Relaxed structures: Ni2Al

Hydrostatic pressure was applied to Ni2Al. The atoms and the lattice relaxed at each pressure.

Ni2Al (Cmc21), relaxed in optB86b-vdW (VASP):
{"group": "Cmc2_1", "cell": {"a": 2.605, "b": 8.145, "c": 6.676}, "sites": [["Al", "4a", 0, 0.3632, 0.1844], ["Ni", "4a", 0, 0.086, 0.0049], ["Ni", "4a", 0, 0.3617, 0.8238]]}

Ni2Al (Cmc21), relaxed in r2SCAN+rVV10 (our DFT code):
{"group": "Cmc2_1", "cell": {"a": 2.572, "b": 8.098, "c": 6.646}, "sites": [["Al", "4a", 0, 0.3634, 0.184], ["Ni", "4a", 0, 0.0872, 0.0048], ["Ni", "4a", 0, 0.3623, 0.8242]]}

Ni2Al (Cmc21), relaxed in HISS (our DFT code):
{"group": "Cmc2_1", "cell": {"a": 2.631, "b": 8.064, "c": 6.51}, "sites": [["Al", "4a", 0, 0.3647, 0.1856], ["Ni", "4a", 0, 0.0841, 0.0043], ["Ni", "4a", 0, 0.3576, 0.8231]]}

Ni2Al (Cmc21), relaxed in LDA (CP2K):
{"group": "Cmc2_1", "cell": {"a": 2.548, "b": 7.99, "c": 6.558}, "sites": [["Al", "4a", 0, 0.3631, 0.1842], ["Ni", "4a", 0, 0.0866, 0.0049], ["Ni", "4a", 0, 0.3624, 0.8239]]}

Ni2Al (Cmc21), at 2.5 GPa, relaxed in r2SCAN (our DFT code):
{"group": "Cmc2_1", "cell": {"a": 2.567, "b": 8.082, "c": 6.635}, "sites": [["Al", "4a", 0, 0.3635, 0.1839], ["Ni", "4a", 0, 0.0873, 0.0048], ["Ni", "4a", 0, 0.3622, 0.8243]]}

Ni2Al (Cmc21), at 2.5 GPa, relaxed in PBEsol (our DFT code):
{"group": "Cmc2_1", "cell": {"a": 2.567, "b": 8.067, "c": 6.618}, "sites": [["Al", "4a", 0, 0.3629, 0.1841], ["Ni", "4a", 0, 0.0869, 0.0049], ["Ni", "4a", 0, 0.3628, 0.824]]}

Ni2Al (Cmc21), at 2.5 GPa, relaxed in optB86b-vdW (VASP):
{"group": "Cmc2_1", "cell": {"a": 2.589, "b": 8.108, "c": 6.65}, "sites": [["Al", "4a", 0, 0.3633, 0.1841], ["Ni", "4a", 0, 0.0865, 0.0048], ["Ni", "4a", 0, 0.3617, 0.824]]}

Ni2Al (Cmc21), at 2.5 GPa, relaxed in r2SCAN-L (VASP):
{"group": "Cmc2_1", "cell": {"a": 2.582, "b": 8.112, "c": 6.656}, "sites": [["Al", "4a", 0, 0.364, 0.1841], ["Ni", "4a", 0, 0.0866, 0.0047], ["Ni", "4a", 0, 0.3613, 0.8242]]}

Ni2Al (Cmc21), at 2.5 GPa, relaxed in r2SCAN+rVV10 (our DFT code):
{"group": "Cmc2_1", "cell": {"a": 2.558, "b": 8.063, "c": 6.621}, "sites": [["Al", "4a", 0, 0.3635, 0.1838], ["Ni", "4a", 0, 0.0876, 0.0048], ["Ni", "4a", 0, 0.3624, 0.8244]]}

Ni2Al (Cmc21), at 2.5 GPa, relaxed in HSE06 (our DFT code):
{"group": "Cmc2_1", "cell": {"a": 2.613, "b": 8.051, "c": 6.556}, "sites": [["Al", "4a", 0, 0.3637, 0.1849], ["Ni", "4a", 0, 0.0853, 0.0043], ["Ni", "4a", 0, 0.3597, 0.8237]]}

Ni2Al (Cmc21), at 2.5 GPa, relaxed in LDA (CP2K):
{"group": "Cmc2_1", "cell": {"a": 2.535, "b": 7.958, "c": 6.537}, "sites": [["Al", "4a", 0, 0.3632, 0.184], ["Ni", "4a", 0, 0.087, 0.0049], ["Ni", "4a", 0, 0.3624, 0.8241]]}

Ni2Al (Cmc21), at 5 GPa, relaxed in r2SCAN (our DFT code):
{"group": "Cmc2_1", "cell": {"a": 2.553, "b": 8.049, "c": 6.61}, "sites": [["Al", "4a", 0, 0.3636, 0.1837], ["Ni", "4a", 0, 0.0876, 0.0048], ["Ni", "4a", 0, 0.3622, 0.8245]]}

Ni2Al (Cmc21), at 5 GPa, relaxed in PBEsol (our DFT code):
{"group": "Cmc2_1", "cell": {"a": 2.554, "b": 8.034, "c": 6.593}, "sites": [["Al", "4a", 0, 0.363, 0.1839], ["Ni", "4a", 0, 0.0872, 0.0049], ["Ni", "4a", 0, 0.3628, 0.8242]]}

Ni2Al (Cmc21), at 5 GPa, relaxed in optB86b-vdW (VASP):
{"group": "Cmc2_1", "cell": {"a": 2.574, "b": 8.073, "c": 6.625}, "sites": [["Al", "4a", 0, 0.3634, 0.184], ["Ni", "4a", 0, 0.0869, 0.0048], ["Ni", "4a", 0, 0.3618, 0.8242]]}

Ni2Al (Cmc21), at 5 GPa, relaxed in r2SCAN-L (VASP):
{"group": "Cmc2_1", "cell": {"a": 2.567, "b": 8.077, "c": 6.63}, "sites": [["Al", "4a", 0, 0.3641, 0.1839], ["Ni", "4a", 0, 0.087, 0.0047], ["Ni", "4a", 0, 0.3613, 0.8244]]}

Ni2Al (Cmc21), at 5 GPa, relaxed in r2SCAN+rVV10 (our DFT code):
{"group": "Cmc2_1", "cell": {"a": 2.545, "b": 8.031, "c": 6.597}, "sites": [["Al", "4a", 0, 0.3635, 0.1836], ["Ni", "4a", 0, 0.0879, 0.0048], ["Ni", "4a", 0, 0.3624, 0.8246]]}

Ni2Al (Cmc21), at 5 GPa, relaxed in HSE06 (our DFT code):
{"group": "Cmc2_1", "cell": {"a": 2.596, "b": 8.015, "c": 6.536}, "sites": [["Al", "4a", 0, 0.3637, 0.1847], ["Ni", "4a", 0, 0.0858, 0.0043], ["Ni", "4a", 0, 0.36, 0.824]]}

Ni2Al (Cmc21), at 5 GPa, relaxed in LDA (CP2K):
{"group": "Cmc2_1", "cell": {"a": 2.522, "b": 7.93, "c": 6.516}, "sites": [["Al", "4a", 0, 0.3633, 0.1839], ["Ni", "4a", 0, 0.0873, 0.0048], ["Ni", "4a", 0, 0.3624, 0.8243]]}

Ni2Al (Cmc21), at 10 GPa, relaxed in r2SCAN (our DFT code):
{"group": "Cmc2_1", "cell": {"a": 2.529, "b": 7.988, "c": 6.566}, "sites": [["Al", "4a", 0, 0.3637, 0.1834], ["Ni", "4a", 0, 0.0883, 0.0047], ["Ni", "4a", 0, 0.3624, 0.8249]]}

Ni2Al (Cmc21), at 10 GPa, relaxed in PBEsol (our DFT code):
{"group": "Cmc2_1", "cell": {"a": 2.529, "b": 7.974, "c": 6.55}, "sites": [["Al", "4a", 0, 0.3631, 0.1836], ["Ni", "4a", 0, 0.0878, 0.0048], ["Ni", "4a", 0, 0.3628, 0.8246]]}

Ni2Al (Cmc21), at 10 GPa, relaxed in optB86b-vdW (VASP):
{"group": "Cmc2_1", "cell": {"a": 2.547, "b": 8.01, "c": 6.578}, "sites": [["Al", "4a", 0, 0.3636, 0.1836], ["Ni", "4a", 0, 0.0875, 0.0048], ["Ni", "4a", 0, 0.3619, 0.8246]]}

Ni2Al (Cmc21), at 10 GPa, relaxed in r2SCAN-L (VASP):
{"group": "Cmc2_1", "cell": {"a": 2.54, "b": 8.013, "c": 6.583}, "sites": [["Al", "4a", 0, 0.3643, 0.1836], ["Ni", "4a", 0, 0.0877, 0.0046], ["Ni", "4a", 0, 0.3614, 0.8248]]}

Ni2Al (Cmc21), at 10 GPa, relaxed in r2SCAN+rVV10 (our DFT code):
{"group": "Cmc2_1", "cell": {"a": 2.521, "b": 7.971, "c": 6.553}, "sites": [["Al", "4a", 0, 0.3637, 0.1833], ["Ni", "4a", 0, 0.0885, 0.0047], ["Ni", "4a", 0, 0.3625, 0.825]]}

Ni2Al (Cmc21), at 10 GPa, relaxed in HISS (our DFT code):
{"group": "Cmc2_1", "cell": {"a": 2.57, "b": 7.928, "c": 6.439}, "sites": [["Al", "4a", 0, 0.3645, 0.1846], ["Ni", "4a", 0, 0.086, 0.0043], ["Ni", "4a", 0, 0.3588, 0.8242]]}

Ni2Al (Cmc21), at 10 GPa, relaxed in HSE06 (our DFT code):
{"group": "Cmc2_1", "cell": {"a": 2.568, "b": 7.952, "c": 6.496}, "sites": [["Al", "4a", 0, 0.3637, 0.1843], ["Ni", "4a", 0, 0.0865, 0.0043], ["Ni", "4a", 0, 0.3603, 0.8244]]}

Ni2Al (Cmc21), at 10 GPa, relaxed in LDA (CP2K):
{"group": "Cmc2_1", "cell": {"a": 2.499, "b": 7.875, "c": 6.476}, "sites": [["Al", "4a", 0, 0.3635, 0.1836], ["Ni", "4a", 0, 0.0878, 0.0048], ["Ni", "4a", 0, 0.3624, 0.8246]]}
